Crystal record: Mn3Co3S8 (R-3m)

This crystal was derived from Mn3Co3O8 (R-3m; itself made from Co3O4 by substitution) by replacing O by S.

We optimised the atoms and lattice with plane-wave PBE in VASP, keeping the symmetry.

Computing times, on virtual CPUs of a shared server
Method | k-points | One run
PBE (VASP) | 6×6×6 | 3 min on 12 CPUs
One run is the wall time to compute the 14-atom cell from scratch, at fixed geometry with those k-points, plus any analysis of its bands, orbitals and charges, which differs between methods.

The density of states is a broadened average over interpolated bands, and can be 20% or more from the value at the Fermi level itself. The formation energy's elemental references include antiferromagnetic fcc Mn and the S8 molecule. Bulk Mn3Co3S8 was computed with one antiparallel order, which can lower its symmetry. At its relaxed geometry under PBE, the parallel order ends within 15 meV per magnetic atom, so the true order is left open.

Formation energy (eV/atom): PBE gives −0.537
Spin moment per atom (μB): PBE gives 0.43
Volume per atom (Å³): PBE gives 15.51
Density of states within 0.4 eV of E_F (states/eV per atom): PBE gives 0.60

It has no band gap in PBE, and the states at the Fermi level are mainly Co d and Mn d.

data_Mn3Co3S8
_symmetry_space_group_name_H-M 'R-3m'
_symmetry_Int_Tables_number 166
_cell_length_a 6.725
_cell_length_b 6.725
_cell_length_c 16.63
_cell_angle_alpha 90
_cell_angle_beta 90
_cell_angle_gamma 120
loop_
_atom_site_label
_atom_site_fract_x
_atom_site_fract_y
_atom_site_fract_z
S1 0.1581 0.3162 0.0826
S2 0 0 0.2458
Mn1 0 0.5 0.5
Co1 0 0 0
Co2 0 0 0.3748